Computed properties of NaPbCoH6 (Cm)

NaPbCoH6 was derived from KPbIrH6 (P3m1) by replacing Ir by Co, then replacing K by Na.

Method
We optimised the atoms and lattice with plane-wave PBEsol in Quantum ESPRESSO, keeping the symmetry. We then ran the hybrid HSE06 (VASP) on the result. For comparison we relaxed it with the machine-learned potential MACE-MPA-0 and r2SCAN (VASP).

Computing times, on virtual CPUs of a shared Intel Xeon server
Method | k-points | One run
PBEsol (Quantum ESPRESSO) | 6×6×5 | 1.7 min on 2 CPUs
r2SCAN (VASP) | 6×6×5 | not given
MGGAC (VASP) | 6×6×5 | not given
r2SCANh (VASP) | 3×3×3 | not given
HSE06 (VASP) | 4×4×3 | not given
RPA@r2SCAN (VASP) | n/a | not given
MACE-MPA-0 | n/a | under 1 s on 1 CPU
PBEsol+DMFT (w2dynamics) | 8×8×8 | not given
One run is the wall time to compute the 9-atom cell from scratch, at fixed geometry with those k-points, plus any analysis of its bands, orbitals and charges, which differs between methods. Semilocal runs correct the energies, forces and stresses of HSE06 (VASP) for a coarse k-mesh, and a single run's time leaves them out. The RPA's time for a cell covers about twenty starts of its program, on the primitive cell and several k-meshes, which count as one run. DMFT's k-points and times are for primitive cells, which can have fewer atoms, and one run covers its bands and all the iterations of its loop.

The relaxed crystal lies within 0.1 Å of the higher symmetry P3m1. In a test of crystals so near a higher symmetry, about one in twenty had stopped over 1 meV per atom short of its minimum. The properties listed below are for a state with no moment on Co. Spin-orbit coupling is left out of the properties listed below, though the crystal holds Pb. The HSE06 k-mesh is coarse, which can put its gap about 0.05 eV off.

Structure
The crystal is monoclinic (Cm). Its primitive cell in extended XYZ format, in Å:
9
Lattice="-2.361 4.088 0.0044 2.361 4.088 0.0044 0 -0.0072 -4.7158" pbc="T T T"
H -1.137 3.377 -2.278
H 0 1.407 -2.277
H 1.137 3.377 -2.278
H 1.005 2.14 -4.073
H 0 3.88 -4.073
H -1.005 2.14 -4.073
Na 0 -0.004 -4.265
Co 0 2.72 -3.081
Pb 0 5.446 -1.919

Properties
Band gap (eV): PBEsol gives 1.37, HSE06 gives 2.67, r2SCAN gives 1.86
Formation energy (eV/atom): PBEsol gives −0.049, MACE-MPA-0 gives −0.044, r2SCAN gives −0.017
Volume per atom (Å³): PBEsol gives 10.11, MACE-MPA-0 gives 12.56, r2SCAN gives 10.48
Bulk modulus (GPa): MACE-MPA-0 gives 19

In PBEsol the gap is indirect. Dynamical mean-field theory (PBEsol+DMFT in w2dynamics; U = 7.3 eV and J = 0.88 eV on Co d) describes the paramagnet at 600 K. Such results depend on U and J, and a gap is typically 0.6 eV off. The paramagnet is an insulator, whose states are 72% Co d just below the gap and 31% just above. It has a gap of about 1.4 eV and no large unscreened d moment.

Stability
At 0 K, MACE-MPA-0 finds no imaginary vibration in a supercell of 72 atoms. The RPA's numerical error is about 5 meV per atom in a crystal with a clear gap and 15 in one without, or at times three times that, so it doesn't resolve smaller differences. Its formation energies count from magnetic elements whose own energies can be 0.1 to 0.2 eV per atom off. In RPA@r2SCAN (VASP), at the PBEsol geometry and so with some strain energy, this crystal's formation energy from the elements is 0.081 eV/atom.